Relaxed structures: Sr2ZnBi2

The amount of La in Sr2ZnBi2 was varied, by putting it in place of one Sr atom in cells of 20 and 10 atoms. In each cell the atoms and the lattice relaxed.

Sr2ZnBi2 (Ibam), relaxed in vdW-DF (SIESTA):
{"group": "Ibam", "cell": {"a": 7.223, "b": 14.121, "c": 7.056}, "sites": [["Bi", "8j", 0.2222, 0.3774, 0], ["Sr", "8j", 0.205, 0.1321, 0], ["Zn", "4b", 0, 0.5, 0.25]]}

La substituting for Sr in Sr2ZnBi2 (Ibam), 12.5% La, relaxed in PBE (VASP):
20
Lattice="3.481 3.5284 6.9627 3.4775 3.4954 -6.9441 -6.9653 7.0305 0.0152" pbc="T T T"
La 3.479 5.078 -5.163
Bi 0.026 5.426 -5.241
Sr -3.473 8.485 -1.85
Bi 3.468 5.027 -1.757
Sr -0.002 5.551 -1.834
Sr 3.466 8.482 -1.814
Bi -0.004 1.918 -1.631
Bi 0 8.985 -1.611
Zn -1.769 3.529 -0.001
Zn 1.776 3.527 -0.031
Zn -1.762 10.555 0.028
Zn 1.743 10.553 0.048
Bi 0.005 5.039 1.71
Bi -3.519 8.97 1.711
Bi -0.012 12.196 1.682
Sr -3.486 5.55 1.898
Sr 3.479 5.53 1.892
Sr -0.006 8.502 1.884
Sr -3.485 9.061 5.115
Bi 0.008 8.58 5.303

La substituting for Sr in Sr2ZnBi2 (Ibam), 12.5% La, relaxed in vdW-DF (SIESTA):
20
Lattice="3.5315 3.5961 7.0649 3.529 3.5624 -7.0465 -7.0639 7.162 0.0159" pbc="T T T"
La 3.532 5.164 -5.257
Bi 0.012 5.499 -5.277
Sr -3.525 8.641 -1.861
Bi 3.515 5.16 -1.808
Sr -0.003 5.667 -1.845
Sr 3.521 8.634 -1.822
Bi -0.007 1.921 -1.702
Bi 0.006 9.127 -1.679
Zn -1.794 3.594 0
Zn 1.799 3.596 -0.028
Zn -1.786 10.753 0.028
Zn 1.777 10.754 0.051
Bi -0.008 12.451 1.747
Bi 0.005 5.169 1.774
Bi -3.551 9.111 1.78
Sr 3.528 5.644 1.905
Sr -3.53 5.666 1.907
Sr -0.004 8.646 1.887
Sr -3.534 9.236 5.211
Bi 0.012 8.771 5.335

La substituting for Sr in Sr2ZnBi2 (Ibam), 25% La, relaxed in PBE (VASP):
10
Lattice="6.9324 0 0 0 6.9878 0.0433 3.4662 3.5364 6.9601" pbc="T T T"
Bi 3.466 1.875 1.733
Bi 6.932 5.14 1.714
La 6.932 1.581 1.786
Sr 3.466 5.49 1.924
Sr 6.932 4.975 5.122
Bi 6.932 8.539 5.234
Sr 3.466 9.029 5.154
Bi 3.466 5.43 5.35
Zn 5.239 7.049 6.98
Zn 8.626 7.049 6.98

La substituting for Sr in Sr2ZnBi2 (Ibam), 25% La, relaxed in vdW-DF (SIESTA):
10
Lattice="7.0407 0 0 0 7.1225 0.0511 3.5204 3.6117 7.0757" pbc="T T T"
La 7.041 1.597 1.798
Bi 3.52 1.882 1.807
Bi 7.041 5.272 1.782
Sr 3.52 5.602 1.945
Sr 7.041 5.079 5.218
Bi 7.041 8.751 5.3
Sr 3.52 9.214 5.267
Bi 3.52 5.513 5.393
Zn 5.328 7.186 7.1
Zn 8.754 7.186 7.1
